FeCo3Ni2Zn2N2 (Fmmm)

FeCo3Ni2Zn2N2 was modelled from Fe2NiZnN (P4/mmm) by replacing 75% of the Fe by Co in an ordered pattern.

How was it computed?
The geometry is from r2SCAN (our DFT code, 500 eV cutoff) under symmetry constraints. Values from the hybrid HSE06 (our DFT code) and PBEsol (our DFT code) follow a separate relaxation.

Computing times, on virtual CPUs of a shared AMD EPYC server
Method | k-points | One run
r2SCAN (our DFT code) | 8×8×8 | 3.4 min on 1 CPU
PBEsol (our DFT code) | 8×8×8 | 2.2 min on 1 CPU
r2SCAN+rVV10 (our DFT code) | 8×8×8 | 2 min on 1 CPU
HSE06 (our DFT code) | 8×8×8 | 2.1 min on 16 CPUs
HSE06 (VASP) | 4×4×4 | not given
PBEsol+DMFT (w2dynamics) | 8×8×8 | not given
One run is the wall time to compute the 10-atom cell from scratch, at fixed geometry with those k-points, plus any analysis of its bands, orbitals and charges, which differs between methods. DMFT's k-points and times are for primitive cells, which can have fewer atoms, and one run covers its bands and all the iterations of its loop.

r2SCAN tends to overstate a metal's moments. HSE06 tends to make a metal's bands too wide and its moments too large, so a GGA is often nearer to measurement. The density of states is a broadened average over interpolated bands, and can be 20% or more from the value at the Fermi level itself. Bulk FeCo3Ni2Zn2N2 was computed with parallel spins. At its relaxed geometry under PBEsol, the lower of two antiparallel starts ends within 15 meV per magnetic atom, so the true order is left open. That test may not hold for r2SCAN, which finds much larger moments.

Where are the atoms?
The crystal is orthorhombic, Fmmm (No. 69), with a = 7.468 Å, b = 7.504 Å, c = 7.519 Å. Its sites are N 8i (0, 0, 0.253); Co 4b (0, 0, 1/2), 8d (1/4, 0, 1/4); Fe 4a (0, 0, 0); Ni 8c (0, 1/4, 1/4); Zn 8e (1/4, 1/4, 0).

What does the calculation predict?
Property | r2SCAN | HSE06 | PBEsol
Formation energy (eV/atom) | −0.112 | −0.170 | −0.181
Spin moment per atom (μB) | 0.70 | 0.74 | 0.42
Volume per atom (Å³) | 10.53 | 10.96 | 10.14
Bulk modulus (GPa) | n/a | n/a | 198
Density of states within 0.4 eV of E_F (states/eV per atom) | 0.42 | 0.17 | 0.95
Shear modulus (GPa) | n/a | n/a | 85

It has no band gap in r2SCAN, and the states at the Fermi level are mainly Co d, Ni d and Fe d. It has none in HSE06 either. Dynamical mean-field theory (PBEsol+DMFT in w2dynamics; U = 8.1 eV and J = 0.88 eV on Co d; U = 7.2 eV and J = 0.82 eV on Fe d; U = 8.9 eV and J = 0.93 eV on Ni d; a static U of 6 eV on N p) describes the paramagnet at 600 K. Such results depend on U and J, and some true Mott insulators stay metals. The paramagnet is a bad metal, in which d electrons of Fe scatter too strongly to form quasiparticles, so it has no mass enhancement. It has unscreened d moments of up to 1.9 μB.

What is known of its stability?
At 0 K, r2SCAN finds no imaginary vibration at the zone centre.